Computed properties of Tl2VCl5Br (I4mm)

The starting structure is a calculated one from the Alexandria database (agm005167780).

Structure relaxed by r2SCAN in the program VASP. Relaxed separately: PBEsol (Quantum ESPRESSO) and the machine-learned potential PET-OMat-S.

Computing times, on virtual CPUs of a shared AMD EPYC server
Method | k-points | One run
r2SCAN (VASP) | 6×6×6 | not given
r2SCAN (GPAW) | 6×6×6 | 7 min on 8 CPUs
PBEsol (Quantum ESPRESSO) | 6×6×6 | not given
mTASK (VASP) | 6×6×6 | not given
HSE12s (VASP) | 3×3×3 | not given
HSE06 (VASP) | 3×3×3 | not given
PET-OMat-S | n/a | under 1 s on 1 CPU
PBEsol+DMFT (w2dynamics) | 6×6×6 | not given
One run is the wall time to compute the 9-atom cell from scratch, at fixed geometry with those k-points, plus any analysis of its bands, orbitals and charges, which differs between methods. DMFT's k-points and times are for primitive cells, which can have fewer atoms, and one run covers its bands and all the iterations of its loop.

A machine-learned potential finds that this structure, once disturbed, distorts and gains at least 5 meV per atom. r2SCAN tends to overstate a metal's moments. The formation energy's elemental references include the Br2 molecule. The density of states is a broadened average over interpolated bands, and can be 20% or more from the value at the Fermi level itself. The spins were started parallel, and another order may lie lower. A review of the runs doubts the band gap from HSE06 (VASP) and HSE12s (VASP), as the run may have ended in a false, metastable or unconverged electronic or spin state.

The crystal is tetragonal (I4mm). Its primitive cell in POSCAR format:
Tl2VCl5Br
1.0
0 5.0431 -4.8667
0 5.0431 4.8667
4.8667 -5.0431 0
Cl V Br Tl
5 1 1 2
Direct
0.0176 0.0176 0
0.4872 0.4872 0.4727
0.4872 0.0145 0
0.0145 0.0145 0.5273
0.0145 0.4872 0
0.2487 0.2487 0
0.4965 0.4965 0
0.4997 0.9997 0.5
0.9997 0.4997 0.5

At 0 K, PET-OMat-S finds it unstable, with imaginary vibration at the zone centre (down to 37i cm⁻¹).

Formation energy (eV/atom): r2SCAN gives −1.310, PBEsol gives −1.133, PET-OMat-S gives −1.249
Spin moment per atom (μB): r2SCAN gives 0.11, PBEsol gives 0.11
Volume per atom (Å³): r2SCAN gives 26.54, PBEsol gives 25.14, PET-OMat-S gives 28.34
Density of states at E_F (states/eV per atom): r2SCAN gives 0.50, PBEsol gives 0.65

It has no band gap in r2SCAN, and the states at the Fermi level are mainly V d. Dynamical mean-field theory (PBEsol+DMFT in w2dynamics; U = 5.8 eV and J = 0.64 eV on V d; a static U of 3 eV on Br p and 4 eV on Cl p) describes the paramagnet at 600 K. Such results depend on U and J, and some true Mott insulators stay metals. The paramagnet is a bad metal, in which d electrons of V scatter too strongly to form quasiparticles, so it has no mass enhancement. It has unscreened d moments of up to 1.1 μB.